Relaxed structures: Mg2SSe

A uniaxial stress strained Mg2SSe along [110]. Positive strain is tensile. Indices refer to the conventional cell of the ordered crystal (P4/mmm). On the cubic axes of the simpler crystal in which S and Se aren't told apart, [110] is of the type <100>. The atoms and the rest of the lattice relaxed, so that the only stress is the imposed one.

Mg2SSe (P4/mmm), relaxed in PBEsol (VASP):
{"group": "P4/mmm", "cell": {"a": 3.762, "c": 5.315}, "sites": [["Mg", "1a", 0, 0, 0], ["Mg", "1d", 0.5, 0.5, 0.5], ["S", "1c", 0.5, 0.5, 0], ["Se", "1b", 0, 0, 0.5]]}

Mg2SSe (P4/mmm), relaxed in PBE (SIESTA):
{"group": "P4/mmm", "cell": {"a": 3.832, "c": 5.414}, "sites": [["Mg", "1a", 0, 0, 0], ["Mg", "1d", 0.5, 0.5, 0.5], ["S", "1c", 0.5, 0.5, 0], ["Se", "1b", 0, 0, 0.5]]}

Mg2SSe (P4/mmm), -1.5% uniaxial strain along [110], relaxed in PBEsol (VASP):
{"group": "Cmmm", "cell": {"a": 5.24, "b": 5.338, "c": 5.332}, "sites": [["Mg", "2a", 0, 0, 0], ["Mg", "2c", 0, 0.5, 0.5], ["S", "2b", 0, 0.5, 0], ["Se", "2d", 0, 0, 0.5]]}

Mg2SSe (P4/mmm), -1.5% uniaxial strain along [110], relaxed in r2SCAN (VASP):
{"group": "Cmmm", "cell": {"a": 5.255, "b": 5.355, "c": 5.349}, "sites": [["Mg", "2a", 0, 0, 0], ["Mg", "2c", 0, 0.5, 0.5], ["S", "2b", 0, 0.5, 0], ["Se", "2d", 0, 0, 0.5]]}

Mg2SSe (P4/mmm), -1.5% uniaxial strain along [110], relaxed in PBE (SIESTA):
{"group": "Cmmm", "cell": {"a": 5.338, "b": 5.436, "c": 5.428}, "sites": [["Mg", "2a", 0, 0, 0], ["Mg", "2c", 0, 0.5, 0.5], ["S", "2b", 0, 0.5, 0], ["Se", "2d", 0, 0, 0.5]]}

Mg2SSe (P4/mmm), -0.75% uniaxial strain along [110], relaxed in PBEsol (VASP):
{"group": "Cmmm", "cell": {"a": 5.28, "b": 5.329, "c": 5.324}, "sites": [["Mg", "2a", 0, 0, 0], ["Mg", "2c", 0, 0.5, 0.5], ["S", "2b", 0, 0.5, 0], ["Se", "2d", 0, 0, 0.5]]}

Mg2SSe (P4/mmm), -0.75% uniaxial strain along [110], relaxed in r2SCAN (VASP):
{"group": "Cmmm", "cell": {"a": 5.296, "b": 5.345, "c": 5.339}, "sites": [["Mg", "2a", 0, 0, 0], ["Mg", "2c", 0, 0.5, 0.5], ["S", "2b", 0, 0.5, 0], ["Se", "2d", 0, 0, 0.5]]}

Mg2SSe (P4/mmm), -0.75% uniaxial strain along [110], relaxed in PBE (SIESTA):
{"group": "Cmmm", "cell": {"a": 5.378, "b": 5.428, "c": 5.422}, "sites": [["Mg", "2a", 0, 0, 0], ["Mg", "2c", 0, 0.5, 0.5], ["S", "2b", 0, 0.5, 0], ["Se", "2d", 0, 0, 0.5]]}

Mg2SSe (P4/mmm), +0.75% uniaxial strain along [110], relaxed in PBEsol (VASP):
{"group": "Cmmm", "cell": {"a": 5.312, "b": 5.36, "c": 5.307}, "sites": [["Mg", "2a", 0, 0, 0], ["Mg", "2c", 0, 0.5, 0.5], ["S", "2b", 0, 0.5, 0], ["Se", "2d", 0, 0, 0.5]]}

Mg2SSe (P4/mmm), +0.75% uniaxial strain along [110], relaxed in r2SCAN (VASP):
{"group": "Cmmm", "cell": {"a": 5.326, "b": 5.376, "c": 5.321}, "sites": [["Mg", "2a", 0, 0, 0], ["Mg", "2c", 0, 0.5, 0.5], ["S", "2b", 0, 0.5, 0], ["Se", "2d", 0, 0, 0.5]]}

Mg2SSe (P4/mmm), +0.75% uniaxial strain along [110], relaxed in PBE (SIESTA):
{"group": "Cmmm", "cell": {"a": 5.411, "b": 5.46, "c": 5.406}, "sites": [["Mg", "2a", 0, 0, 0], ["Mg", "2c", 0, 0.5, 0.5], ["S", "2b", 0, 0.5, 0], ["Se", "2d", 0, 0, 0.5]]}

Mg2SSe (P4/mmm), +1.5% uniaxial strain along [110], relaxed in PBEsol (VASP):
{"group": "Cmmm", "cell": {"a": 5.304, "b": 5.4, "c": 5.299}, "sites": [["Mg", "2a", 0, 0, 0], ["Mg", "2c", 0, 0.5, 0.5], ["S", "2b", 0, 0.5, 0], ["Se", "2d", 0, 0, 0.5]]}

Mg2SSe (P4/mmm), +1.5% uniaxial strain along [110], relaxed in r2SCAN (VASP):
{"group": "Cmmm", "cell": {"a": 5.318, "b": 5.416, "c": 5.313}, "sites": [["Mg", "2a", 0, 0, 0], ["Mg", "2c", 0, 0.5, 0.5], ["S", "2b", 0, 0.5, 0], ["Se", "2d", 0, 0, 0.5]]}

Mg2SSe (P4/mmm), +1.5% uniaxial strain along [110], relaxed in PBE (SIESTA):
{"group": "Cmmm", "cell": {"a": 5.403, "b": 5.5, "c": 5.398}, "sites": [["Mg", "2a", 0, 0, 0], ["Mg", "2c", 0, 0.5, 0.5], ["S", "2b", 0, 0.5, 0], ["Se", "2d", 0, 0, 0.5]]}

Mg2SSe (P4/mmm), +1.5% uniaxial strain along [110], other dimensions held, relaxed in PBEsol (VASP):
{"group": "Cmmm", "cell": {"a": 5.32, "b": 5.4, "c": 5.315}, "sites": [["Mg", "2a", 0, 0, 0], ["Mg", "2c", 0, 0.5, 0.5], ["S", "2b", 0, 0.5, 0], ["Se", "2d", 0, 0, 0.5]]}

Mg2SSe (P4/mmm), +1.5% uniaxial strain along [110], other dimensions held, relaxed in r2SCAN (VASP):
{"group": "Cmmm", "cell": {"a": 5.336, "b": 5.416, "c": 5.33}, "sites": [["Mg", "2a", 0, 0, 0], ["Mg", "2c", 0, 0.5, 0.5], ["S", "2b", 0, 0.5, 0], ["Se", "2d", 0, 0, 0.5]]}

Mg2SSe (P4/mmm), +1.5% uniaxial strain along [110], other dimensions held, relaxed in PBE (SIESTA):
{"group": "Cmmm", "cell": {"a": 5.419, "b": 5.5, "c": 5.415}, "sites": [["Mg", "2a", 0, 0, 0], ["Mg", "2c", 0, 0.5, 0.5], ["S", "2b", 0, 0.5, 0], ["Se", "2d", 0, 0, 0.5]]}
